Relaxed structures: MgCO3

Hydrostatic pressure was applied to MgCO3. The atoms and the lattice relaxed at each pressure.

MgCO3 (R-3c), relaxed in rev-vdW-DF2 (CP2K):
{"group": "R-3c", "cell": {"a": 4.7, "c": 15.115}, "sites": [["C", "6a", 0, 0, 0.25], ["Mg", "6b", 0, 0, 0], ["O", "18e", 0, 0.2776, 0.25]]}

MgCO3 (R-3c), at 3 GPa, relaxed in PBEsol (VASP):
{"group": "R-3c", "cell": {"a": 4.621, "c": 14.677}, "sites": [["C", "6a", 0, 0, 0.25], ["Mg", "6b", 0, 0, 0], ["O", "18e", 0, 0.2792, 0.25]]}

MgCO3 (R-3c), at 6 GPa, relaxed in PBEsol (VASP):
{"group": "R-3c", "cell": {"a": 4.597, "c": 14.491}, "sites": [["C", "6a", 0, 0, 0.25], ["Mg", "6b", 0, 0, 0], ["O", "18e", 0, 0.2802, 0.75]]}

MgCO3 (R-3c), at 9 GPa, relaxed in PBEsol (VASP):
{"group": "R-3c", "cell": {"a": 4.576, "c": 14.325}, "sites": [["C", "6a", 0, 0, 0.25], ["Mg", "6b", 0, 0, 0], ["O", "18e", 0, 0.2811, 0.25]]}

MgCO3 (R-3c), at 9 GPa, relaxed in rev-vdW-DF2 (CP2K):
{"group": "R-3c", "cell": {"a": 4.621, "c": 14.515}, "sites": [["C", "6a", 0, 0, 0.25], ["Mg", "6b", 0, 0, 0], ["O", "18e", 0, 0.2809, 0.25]]}
